Relaxed structures: CoNi3GeSi3

Shear strain was applied to CoNi3GeSi3 between [100] and [010]. The strain is the decrease of the right angle between them, in hundredths of a radian. Indices refer to the conventional cell of the ordered crystal (Pm). Only the atoms relaxed in the strained cells.

CoNi3GeSi3 (Pm), relaxed in PBEsol (VASP):
{"group": "Pm", "cell": {"a": 5.202, "b": 3.256, "c": 5.687, "beta": 90.05}, "sites": [["Co", "1b", 0.4868, 0.5, 0.6838], ["Ge", "1a", 0.6802, 0, 0.9168], ["Ni", "1a", 0.0099, 0, 0.1967], ["Ni", "1a", 0.5047, 0, 0.3118], ["Ni", "1b", 0.999, 0.5, 0.8074], ["Si", "1a", 0.1894, 0, 0.5813], ["Si", "1b", 0.3171, 0.5, 0.0775], ["Si", "1b", 0.8129, 0.5, 0.4247]]}

CoNi3GeSi3 (Pm), +2.25% shear strain between [100] and [010], relaxed in PBEsol (VASP):
8
Lattice="5.2023 0.0585 0 -0.0366 -3.2561 0 0.0051 0.0001 -5.6874" pbc="T T T"
Si 1.636 -1.605 -5.247
Ni 0.019 -3.255 -4.569
Ni 2.592 -3.226 -3.914
Si 4.214 -1.579 -3.271
Si 0.987 0.011 -2.382
Co 2.516 -1.599 -1.798
Ni 5.18 -1.572 -1.095
Ge 3.539 0.035 -0.472

CoNi3GeSi3 (Pm), +4.5% shear strain between [100] and [010], relaxed in PBEsol (VASP):
8
Lattice="5.2023 0.1171 0 -0.0733 -3.2561 0 0.0051 0.0001 -5.6874" pbc="T T T"
Si 1.62 -1.581 -5.249
Ni -0.02 -3.254 -4.569
Ni 2.554 -3.195 -3.914
Si 4.197 -1.53 -3.27
Si 0.986 0.021 -2.384
Co 2.499 -1.57 -1.799
Ni 5.163 -1.515 -1.095
Ge 3.537 0.069 -0.471

CoNi3GeSi3 (Pm), +6.75% shear strain between [100] and [010], relaxed in PBEsol (VASP):
8
Lattice="5.2023 0.1756 0 -0.1099 -3.2561 0 0.0051 0.0002 -5.6874" pbc="T T T"
Si 1.604 -1.556 -5.251
Ni -0.059 -3.253 -4.57
Ni 2.515 -3.164 -3.914
Si 4.181 -1.48 -3.267
Si 0.984 0.031 -2.387
Co 2.483 -1.542 -1.799
Ni -0.054 -1.635 -1.094
Ge 3.534 0.102 -0.468
